Tetragonal BaAg2Sb2 from first principles

The starting structure is a calculated one from the Open Quantum Materials Database.

How was it computed?
Structure relaxed by r2SCAN in our DFT code. Relaxed separately: PBEsol (our DFT code) and the machine-learned potential SevenNet-0.

Computing times, on virtual CPUs of a shared AMD EPYC server
Method | k-points | One run
r2SCAN (our DFT code) | 7×7×3 | 1.9 min on 1 CPU
r2SCAN (VASP) | 7×7×3 | not given
PBEsol (our DFT code) | 7×7×3 | 50 s on 1 CPU
MS0 (VASP) | 7×7×3 | not given
r2SCAN+SOC (our DFT code) | 7×7×3 | 72 s on 2 CPUs
HSE06 (our DFT code) | 7×7×3 | 1.8 min on 8 CPUs
SevenNet-0 | n/a | under 1 s on 1 CPU
One run is the wall time to compute the 10-atom cell from scratch, at fixed geometry with those k-points, plus any analysis of its bands, orbitals and charges, which differs between methods.

The density of states is a broadened average over interpolated bands, and can be 20% or more from the value at the Fermi level itself.

What does the calculation predict?
Property | r2SCAN | PBEsol | SevenNet-0
Formation energy (eV/atom) | −0.576 | −0.530 | −0.510
Volume per atom (Å³) | 27.30 | 26.11 | 28.24
Bulk modulus (GPa) | n/a | 61 | n/a
Density of states at E_F (states/eV per atom) | 0.32 | 0.33 | n/a
Shear modulus (GPa) | n/a | 20 | n/a
Debye temperature from elasticity (K) | n/a | 182 | n/a
Highest phonon at Γ (cm⁻¹) | n/a | 168 | 147

It has no band gap in r2SCAN. It has none in HSE06 either.

What is known of its stability?
At 0 K, PBEsol finds no imaginary vibration at the zone centre, though SevenNet-0 finds a vibration that is very soft or unstable.

Where are the atoms?
The crystal is tetragonal (P4/nmm). Its primitive cell in POSCAR format:
BaAg2Sb2
1.0
4.8179 0.0002 0
0.0002 4.8179 0
0 0 11.7601
Ag Sb Ba
4 4 2
Direct
0 0 0
0.5 0.5 0
0.5 0 0.6349
0 0.5 0.3651
0 0 0.5
0.5 0.5 0.5
0.5 0 0.8677
0 0.5 0.1323
0.5 0 0.2398
0 0.5 0.7602